Relaxed structures: LiAl

In LiAl, every Li atom was replaced by Mg, Zn or In. Each began in the structure of LiAl, and the atoms and the lattice relaxed within its symmetry.

ZnAl (Fd-3m), unstable to distortion according to a learned potential, relaxed in PBEsol:
{"group": "Fd-3m", "origin": 2, "cell": {"a": 6.334}, "sites": [["Al", "8b", 0.125, 0.125, 0.625], ["Zn", "8a", 0.125, 0.125, 0.125]]}

ZnAl (Fd-3m), unstable to distortion according to a learned potential, relaxed in r2SCAN:
{"group": "Fd-3m", "origin": 2, "cell": {"a": 6.325}, "sites": [["Al", "8b", 0.125, 0.125, 0.625], ["Zn", "8a", 0.125, 0.125, 0.125]]}

InAl (Fd-3m), unstable to distortion according to a learned potential, relaxed in PBEsol:
{"group": "Fd-3m", "origin": 2, "cell": {"a": 7.015}, "sites": [["Al", "8b", 0.125, 0.125, 0.625], ["In", "8a", 0.125, 0.125, 0.125]]}

InAl (Fd-3m), unstable to distortion according to a learned potential, relaxed in r2SCAN:
{"group": "Fd-3m", "origin": 2, "cell": {"a": 7.031}, "sites": [["Al", "8b", 0.125, 0.125, 0.625], ["In", "8a", 0.125, 0.125, 0.125]]}

MgAl (Fd-3m), held on the lattice of LiAl, relaxed in PBEsol:
{"group": "Fd-3m", "origin": 2, "cell": {"a": 6.32}, "sites": [["Al", "8b", 0.125, 0.125, 0.625], ["Mg", "8a", 0.125, 0.125, 0.125]]}

MgAl (Fd-3m), held on the lattice of LiAl, relaxed in r2SCAN:
{"group": "Fd-3m", "origin": 2, "cell": {"a": 6.342}, "sites": [["Al", "8b", 0.125, 0.125, 0.625], ["Mg", "8a", 0.125, 0.125, 0.125]]}
